Relaxed structures: LaZnAsN

In LaZnAsN, every As atom was replaced by P or Sb. Each began in the structure of LaZnAsN, and the atoms and the lattice relaxed within its symmetry.

LaZnAsN (R3m), relaxed in SOGGA (VASP):
{"group": "R3m", "cell": {"a": 3.956, "c": 17.574}, "sites": [["As", "3a", 0, 0, 0.198], ["La", "3a", 0, 0, 0.9995], ["N", "3a", 0, 0, 0.6972], ["Zn", "3a", 0, 0, 0.806]]}

LaZnAsN (R3m), relaxed in BLYP (VASP):
{"group": "R3m", "cell": {"a": 4.022, "c": 19.212}, "sites": [["As", "3a", 0, 0, 0.1984], ["La", "3a", 0, 0, 0.9996], ["N", "3a", 0, 0, 0.7003], ["Zn", "3a", 0, 0, 0.8023]]}

LaZnAsN (R3m), relaxed in r2SCAN+D3(BJ)-ATM+SOC (our DFT code):
{"group": "R3m", "cell": {"a": 3.974, "c": 17.985}, "sites": [["As", "3a", 0, 0, 0.1968], ["La", "3a", 0, 0, 0.9994], ["N", "3a", 0, 0, 0.699], ["Zn", "3a", 0, 0, 0.8054]]}

LaZnAsN (R3m), relaxed in HSE06 (our DFT code):
{"group": "R3m", "cell": {"a": 3.921, "c": 18.981}, "sites": [["As", "3a", 0, 0, 0.1993], ["La", "3a", 0, 0, 0.9989], ["N", "3a", 0, 0, 0.7008], ["Zn", "3a", 0, 0, 0.8015]]}

LaZnAsN (R3m), relaxed in HSEsol+SOC (our DFT code):
{"group": "R3m", "cell": {"a": 3.9, "c": 18.592}, "sites": [["As", "3a", 0, 0, 0.1991], ["La", "3a", 0, 0, 0.9986], ["N", "3a", 0, 0, 0.7004], ["Zn", "3a", 0, 0, 0.8024]]}

LaZnPN (R3m), relaxed in PBEsol (our DFT code):
{"group": "R3m", "cell": {"a": 3.929, "c": 17.162}, "sites": [["La", "3a", 0, 0, 0.0015], ["N", "3a", 0, 0, 0.3024], ["P", "3a", 0, 0, 0.805], ["Zn", "3a", 0, 0, 0.1904]]}

LaZnPN (R3m), relaxed in SOGGA (VASP):
{"group": "R3m", "cell": {"a": 3.919, "c": 17.029}, "sites": [["La", "3a", 0, 0, 0.0013], ["N", "3a", 0, 0, 0.3032], ["P", "3a", 0, 0, 0.8048], ["Zn", "3a", 0, 0, 0.1901]]}

LaZnPN (R3m), relaxed in BLYP (VASP):
{"group": "R3m", "cell": {"a": 4.022, "c": 18.125}, "sites": [["La", "3a", 0, 0, 0.0018], ["N", "3a", 0, 0, 0.3009], ["P", "3a", 0, 0, 0.8047], ["Zn", "3a", 0, 0, 0.1919]]}

LaZnPN (R3m), relaxed in r2SCAN+D3(BJ)-ATM+SOC (our DFT code):
{"group": "R3m", "cell": {"a": 3.942, "c": 17.428}, "sites": [["La", "3a", 0, 0, 0.9984], ["N", "3a", 0, 0, 0.6987], ["P", "3a", 0, 0, 0.1942], ["Zn", "3a", 0, 0, 0.8093]]}

LaZnPN (R3m), relaxed in HSE06 (our DFT code):
{"group": "R3m", "cell": {"a": 3.9, "c": 18.256}, "sites": [["La", "3a", 0, 0, 0.9968], ["N", "3a", 0, 0, 0.7006], ["P", "3a", 0, 0, 0.1976], ["Zn", "3a", 0, 0, 0.8055]]}

LaZnPN (R3m), relaxed in HSEsol+SOC (our DFT code):
{"group": "R3m", "cell": {"a": 3.89, "c": 17.75}, "sites": [["La", "3a", 0, 0, 0.0027], ["N", "3a", 0, 0, 0.3005], ["P", "3a", 0, 0, 0.8031], ["Zn", "3a", 0, 0, 0.1931]]}

LaZnSbN (R3m), relaxed in PBEsol (our DFT code):
{"group": "R3m", "cell": {"a": 3.989, "c": 19.456}, "sites": [["La", "3a", 0, 0, 0.9961], ["N", "3a", 0, 0, 0.3005], ["Sb", "3a", 0, 0, 0.7997], ["Zn", "3a", 0, 0, 0.2031]]}

LaZnSbN (R3m), relaxed in SOGGA (VASP):
{"group": "R3m", "cell": {"a": 3.975, "c": 19.377}, "sites": [["La", "3a", 0, 0, 0.9962], ["N", "3a", 0, 0, 0.3009], ["Sb", "3a", 0, 0, 0.7992], ["Zn", "3a", 0, 0, 0.2031]]}

LaZnSbN (R3m), relaxed in BLYP (VASP):
{"group": "R3m", "cell": {"a": 4.096, "c": 20.483}, "sites": [["La", "3a", 0, 0, 0.005], ["N", "3a", 0, 0, 0.7003], ["Sb", "3a", 0, 0, 0.1993], ["Zn", "3a", 0, 0, 0.796]]}

LaZnSbN (R3m), relaxed in r2SCAN+D3(BJ)-ATM+SOC (our DFT code):
{"group": "R3m", "cell": {"a": 4.019, "c": 19.56}, "sites": [["La", "3a", 0, 0, 0.0041], ["N", "3a", 0, 0, 0.7001], ["Sb", "3a", 0, 0, 0.1992], ["Zn", "3a", 0, 0, 0.7972]]}

LaZnSbN (R3m), relaxed in HSE06 (our DFT code):
{"group": "R3m", "cell": {"a": 3.992, "c": 20.11}, "sites": [["La", "3a", 0, 0, 0.9961], ["N", "3a", 0, 0, 0.2994], ["Sb", "3a", 0, 0, 0.7995], ["Zn", "3a", 0, 0, 0.2044]]}

LaZnSbN (R3m), relaxed in HSEsol+SOC (our DFT code):
{"group": "R3m", "cell": {"a": 3.968, "c": 19.755}, "sites": [["La", "3a", 0, 0, 0.9964], ["N", "3a", 0, 0, 0.2997], ["Sb", "3a", 0, 0, 0.7995], ["Zn", "3a", 0, 0, 0.2038]]}

LaZnSbN (R3m), held on the lattice of LaZnAsN, relaxed in r2SCAN (our DFT code):
{"group": "R3m", "cell": {"a": 3.983, "c": 18.136}, "sites": [["La", "3a", 0, 0, 0.0031], ["N", "3a", 0, 0, 0.6969], ["Sb", "3a", 0, 0, 0.2005], ["Zn", "3a", 0, 0, 0.8001]]}

LaZnSbN (R3m), held on the lattice of LaZnAsN, relaxed in PBEsol (our DFT code):
{"group": "R3m", "cell": {"a": 3.964, "c": 17.709}, "sites": [["La", "3a", 0, 0, 0.9969], ["N", "3a", 0, 0, 0.3049], ["Sb", "3a", 0, 0, 0.7983], ["Zn", "3a", 0, 0, 0.1993]]}

LaZnSbN (R3m), held on the lattice of LaZnAsN, relaxed in SOGGA (VASP):
{"group": "R3m", "cell": {"a": 3.956, "c": 17.576}, "sites": [["La", "3a", 0, 0, 0.0032], ["N", "3a", 0, 0, 0.6943], ["Sb", "3a", 0, 0, 0.2021], ["Zn", "3a", 0, 0, 0.8009]]}

LaZnSbN (R3m), held on the lattice of LaZnAsN, relaxed in BLYP (VASP):
{"group": "R3m", "cell": {"a": 4.022, "c": 19.214}, "sites": [["La", "3a", 0, 0, 0.9969], ["N", "3a", 0, 0, 0.3017], ["Sb", "3a", 0, 0, 0.799], ["Zn", "3a", 0, 0, 0.2018]]}

LaZnSbN (R3m), held on the lattice of LaZnAsN, relaxed in r2SCAN+D3(BJ)-ATM+SOC (our DFT code):
{"group": "R3m", "cell": {"a": 3.974, "c": 17.987}, "sites": [["La", "3a", 0, 0, 0.003], ["N", "3a", 0, 0, 0.6965], ["Sb", "3a", 0, 0, 0.2006], ["Zn", "3a", 0, 0, 0.8006]]}

LaZnSbN (R3m), held on the lattice of LaZnAsN, relaxed in HSE06 (our DFT code):
{"group": "R3m", "cell": {"a": 3.921, "c": 18.99}, "sites": [["La", "3a", 0, 0, 0.0026], ["N", "3a", 0, 0, 0.6987], ["Sb", "3a", 0, 0, 0.2018], ["Zn", "3a", 0, 0, 0.7975]]}

LaZnSbN (R3m), held on the lattice of LaZnAsN, relaxed in HSEsol+SOC (our DFT code):
{"group": "R3m", "cell": {"a": 3.9, "c": 18.595}, "sites": [["La", "3a", 0, 0, 0.9976], ["N", "3a", 0, 0, 0.3018], ["Sb", "3a", 0, 0, 0.7982], ["Zn", "3a", 0, 0, 0.2018]]}
